Relaxed structures: GeSi5N8

Hydrostatic pressure was applied to GeSi5N8. The atoms and the lattice relaxed at each pressure.

GeSi5N8 (I-4), relaxed in PBEsol (Quantum ESPRESSO):
{"group": "I-4", "cell": {"a": 6.501, "c": 6.548}, "sites": [["Ge", "2a", 0, 0, 0], ["N", "8g", 0.0326, 0.2798, 0.4038], ["N", "8g", 0.0337, 0.2279, 0.8382], ["Si", "2c", 0, 0.5, 0.25], ["Si", "8g", 0.1209, 0.7498, 0.6231]]}

GeSi5N8 (I-4), at 4 GPa, relaxed in PBEsol (Quantum ESPRESSO):
{"group": "I-4", "cell": {"a": 6.467, "c": 6.515}, "sites": [["Ge", "2a", 0, 0, 0], ["N", "8g", 0.032, 0.2791, 0.4031], ["N", "8g", 0.033, 0.2286, 0.839], ["Si", "2c", 0, 0.5, 0.25], ["Si", "8g", 0.1208, 0.7498, 0.6231]]}

GeSi5N8 (I-4), at 8 GPa, relaxed in PBEsol (Quantum ESPRESSO):
{"group": "I-4", "cell": {"a": 6.436, "c": 6.483}, "sites": [["Ge", "2a", 0, 0, 0], ["N", "8g", 0.0313, 0.7217, 0.5978], ["N", "8g", 0.0322, 0.7706, 0.1601], ["Si", "2d", 0, 0.5, 0.75], ["Si", "8g", 0.1207, 0.2502, 0.377]]}

GeSi5N8 (I-4), at 12 GPa, relaxed in PBEsol (Quantum ESPRESSO):
{"group": "I-4", "cell": {"a": 6.406, "c": 6.452}, "sites": [["Ge", "2a", 0, 0, 0], ["N", "8g", 0.0305, 0.2775, 0.5986], ["N", "8g", 0.0313, 0.2302, 0.1592], ["Si", "2d", 0, 0.5, 0.75], ["Si", "8g", 0.1206, 0.7499, 0.3771]]}
